Relaxed structures: MoSeTe

Sheets with different numbers of (0001) layers were taken from layered MoSeTe, stacked as in the bulk. Indices refer to the conventional cell of the ordered crystal (P-3m1). Each sheet stands free in vacuum, and its atoms and in-plane lattice relaxed.

A sheet of MoSeTe (P-3m1), 1 layer, relaxed in r2SCAN+D3(BJ) (VASP):
3
Lattice="3.4204 0 0 -1.7102 2.9622 0 0 0 16.4922" pbc="T T F"
Se 0 1.975 6.517
Mo 1.71 0.987 8.123
Te 0 1.975 9.976

A sheet of MoSeTe (P-3m1), 2 layers, relaxed in r2SCAN+D3(BJ) (VASP):
6
Lattice="3.4179 0 0 -1.7089 2.96 0 0 0 23.2205" pbc="T T F"
Se 0 1.973 6.378
Mo 1.709 0.987 7.984
Te 0 1.973 9.838
Te 1.709 0.987 13.382
Mo 0 1.973 15.236
Se 1.709 0.987 16.842

A sheet of MoSeTe (P-3m1), 4 layers, relaxed in r2SCAN+D3(BJ) (VASP):
12
Lattice="3.4177 0 0 -1.7088 2.9598 0 0 0 36.4231" pbc="T T F"
Se 0 1.973 6.194
Mo 1.709 0.987 7.8
Te 0 1.973 9.654
Te 1.709 0.987 13.179
Mo 0 1.973 15.031
Se 1.709 0.987 16.636
Se 0 1.973 19.787
Mo 1.709 0.987 21.392
Te 0 1.973 23.244
Te 1.709 0.987 26.769
Mo 0 1.973 28.623
Se 1.709 0.987 30.229
